Relaxed structures: Cu2CdSnSe3S

In Cu2CdSnSe3S, every Cd atom was replaced by Ca or Zn. Each began in the structure of Cu2CdSnSe3S, and the atoms and the lattice relaxed within its symmetry.

Cu2CdSnSe3S (Cm), relaxed in HSE03 (our DFT code):
{"group": "Cm", "cell": {"a": 8.207, "b": 8.24, "c": 6.993, "beta": 125.59}, "sites": [["Cd", "2a", 0.0096, 0, 0.0104], ["Cu", "4b", 0.4958, 0.2358, 0.4901], ["S", "2a", 0.3945, 0, 0.2695], ["Se", "2a", 0.3811, 0.5, 0.2832], ["Se", "4b", 0.3628, 0.2438, 0.7264], ["Sn", "2a", 0.4978, 0, 0.0038]]}

Cu2CdSnSe3S (Cm), relaxed in LDA (SIESTA):
{"group": "Cm", "cell": {"a": 8.1, "b": 8.118, "c": 6.903, "beta": 125.61}, "sites": [["Cd", "2a", 0.4874, 0.5, 0.9864], ["Cu", "4b", 0.0053, 0.2662, 0.5126], ["S", "2a", 0.1057, 0.5, 0.7198], ["Se", "2a", 0.1107, 0, 0.7088], ["Se", "4b", 0.1409, 0.2508, 0.2819], ["Sn", "2a", 0.004, 0.5, 0.9959]]}

Cu2CaSnSe3S (Cm), relaxed in PBEsol (our DFT code):
{"group": "Cm", "cell": {"a": 8.607, "b": 8.381, "c": 6.837, "beta": 128.25}, "sites": [["Ca", "2a", 0.4732, 0.5, 0.9617], ["Cu", "4b", 0.0055, 0.2631, 0.5129], ["S", "2a", 0.0814, 0.5, 0.7112], ["Se", "2a", 0.1267, 0, 0.7003], ["Se", "4b", 0.1512, 0.2612, 0.2991], ["Sn", "2a", 0.0055, 0.5, 0.0028]]}

Cu2CaSnSe3S (Cm), relaxed in HSE03 (our DFT code):
{"group": "Cm", "cell": {"a": 8.744, "b": 8.584, "c": 6.89, "beta": 128.7}, "sites": [["Ca", "2a", 0.4769, 0.5, 0.9685], ["Cu", "4b", 0.0049, 0.263, 0.5117], ["S", "2a", 0.0843, 0.5, 0.7202], ["Se", "2a", 0.1319, 0, 0.708], ["Se", "4b", 0.1464, 0.2663, 0.2897], ["Sn", "2a", 0.0042, 0.5, 0.0005]]}

Cu2CaSnSe3S (Cm), relaxed in HSE06 (our DFT code):
{"group": "Cm", "cell": {"a": 8.745, "b": 8.583, "c": 6.881, "beta": 128.77}, "sites": [["Ca", "2a", 0.4767, 0.5, 0.9681], ["Cu", "4b", 0.005, 0.2629, 0.5117], ["S", "2a", 0.0842, 0.5, 0.7205], ["Se", "2a", 0.1323, 0, 0.7083], ["Se", "4b", 0.1463, 0.2665, 0.2895], ["Sn", "2a", 0.0042, 0.5, 0.0006]]}

Cu2CaSnSe3S (Cm), relaxed in LDA (SIESTA):
{"group": "Cm", "cell": {"a": 8.616, "b": 8.38, "c": 6.808, "beta": 128.51}, "sites": [["Ca", "2a", 0.0292, 0, 0.041], ["Cu", "4b", 0.4929, 0.2355, 0.4853], ["S", "2a", 0.4178, 0, 0.2892], ["Se", "2a", 0.3745, 0.5, 0.2971], ["Se", "4b", 0.3496, 0.242, 0.7028], ["Sn", "2a", 0.4935, 0, 0.9966]]}

Cu2ZnSnSe3S (Cm), relaxed in r2SCAN (our DFT code):
{"group": "Cm", "cell": {"a": 7.919, "b": 7.964, "c": 6.886, "beta": 125.02}, "sites": [["Cu", "4b", 0.4939, 0.2357, 0.4892], ["S", "2a", 0.3751, 0, 0.2642], ["Se", "2a", 0.3947, 0.5, 0.2751], ["Se", "4b", 0.3667, 0.26, 0.7339], ["Sn", "2a", 0.4972, 0, 0.004], ["Zn", "2a", 0.0118, 0, 0.0104]]}

Cu2ZnSnSe3S (Cm), relaxed in HSE03 (our DFT code):
{"group": "Cm", "cell": {"a": 7.953, "b": 8.013, "c": 6.932, "beta": 124.86}, "sites": [["Cu", "4b", 0.0061, 0.264, 0.5103], ["S", "2a", 0.1244, 0.5, 0.7413], ["Se", "2a", 0.1097, 0, 0.7284], ["Se", "4b", 0.1314, 0.2424, 0.2617], ["Sn", "2a", 0.0025, 0.5, 0.9968], ["Zn", "2a", 0.4883, 0.5, 0.9896]]}

Cu2ZnSnSe3S (Cm), relaxed in HSE06 (our DFT code):
{"group": "Cm", "cell": {"a": 7.944, "b": 8.004, "c": 6.927, "beta": 124.85}, "sites": [["Cu", "4b", 0.0061, 0.264, 0.5103], ["S", "2a", 0.1244, 0.5, 0.7418], ["Se", "2a", 0.1101, 0, 0.7287], ["Se", "4b", 0.1312, 0.2425, 0.2613], ["Sn", "2a", 0.0025, 0.5, 0.9968], ["Zn", "2a", 0.4884, 0.5, 0.9896]]}

Cu2ZnSnSe3S (Cm), relaxed in LDA (SIESTA):
{"group": "Cm", "cell": {"a": 7.869, "b": 7.926, "c": 6.832, "beta": 125.1}, "sites": [["Cu", "4b", 0.4925, 0.2339, 0.4872], ["S", "2a", 0.3756, 0, 0.2694], ["Se", "2a", 0.3988, 0.5, 0.2793], ["Se", "4b", 0.365, 0.2624, 0.7303], ["Sn", "2a", 0.4962, 0, 0.0043], ["Zn", "2a", 0.0143, 0, 0.012]]}

Cu2ZnSnSe3S (Cm), held on the lattice of Cu2CdSnSe3S, relaxed in r2SCAN (our DFT code):
{"group": "Cm", "cell": {"a": 8.172, "b": 8.183, "c": 6.965, "beta": 125.6}, "sites": [["Cu", "4b", 0.4943, 0.2356, 0.4896], ["S", "2a", 0.3762, 0, 0.2641], ["Se", "2a", 0.3924, 0.5, 0.2739], ["Se", "4b", 0.3666, 0.2583, 0.734], ["Sn", "2a", 0.4977, 0, 0.0048], ["Zn", "2a", 0.012, 0, 0.01]]}

Cu2ZnSnSe3S (Cm), held on the lattice of Cu2CdSnSe3S, relaxed in PBEsol (our DFT code):
{"group": "Cm", "cell": {"a": 8.102, "b": 8.111, "c": 6.918, "beta": 125.54}, "sites": [["Cu", "4b", 0.0056, 0.2641, 0.5103], ["S", "2a", 0.1236, 0.5, 0.7315], ["Se", "2a", 0.1038, 0, 0.7221], ["Se", "4b", 0.1355, 0.2397, 0.2704], ["Sn", "2a", 0.0028, 0.5, 0.9955], ["Zn", "2a", 0.4875, 0.5, 0.9895]]}

Cu2ZnSnSe3S (Cm), held on the lattice of Cu2CdSnSe3S, relaxed in HSE03 (our DFT code):
{"group": "Cm", "cell": {"a": 8.206, "b": 8.24, "c": 6.994, "beta": 125.59}, "sites": [["Cu", "4b", 0.4945, 0.2359, 0.4895], ["S", "2a", 0.3767, 0, 0.2578], ["Se", "2a", 0.3866, 0.5, 0.2698], ["Se", "4b", 0.3694, 0.2549, 0.7397], ["Sn", "2a", 0.4977, 0, 0.0044], ["Zn", "2a", 0.0113, 0, 0.0095]]}

Cu2ZnSnSe3S (Cm), held on the lattice of Cu2CdSnSe3S, relaxed in HSE06 (our DFT code):
{"group": "Cm", "cell": {"a": 8.199, "b": 8.233, "c": 6.987, "beta": 125.6}, "sites": [["Cu", "4b", 0.0058, 0.264, 0.5104], ["S", "2a", 0.1232, 0.5, 0.7428], ["Se", "2a", 0.1136, 0, 0.7305], ["Se", "4b", 0.1306, 0.2452, 0.2598], ["Sn", "2a", 0.002, 0.5, 0.9956], ["Zn", "2a", 0.4886, 0.5, 0.9905]]}

Cu2ZnSnSe3S (Cm), held on the lattice of Cu2CdSnSe3S, relaxed in LDA (SIESTA):
{"group": "Cm", "cell": {"a": 8.101, "b": 8.118, "c": 6.903, "beta": 125.61}, "sites": [["Cu", "4b", 0.4931, 0.2339, 0.4877], ["S", "2a", 0.3764, 0, 0.2701], ["Se", "2a", 0.3971, 0.5, 0.2786], ["Se", "4b", 0.3645, 0.2611, 0.7296], ["Sn", "2a", 0.4967, 0, 0.005], ["Zn", "2a", 0.0146, 0, 0.0116]]}
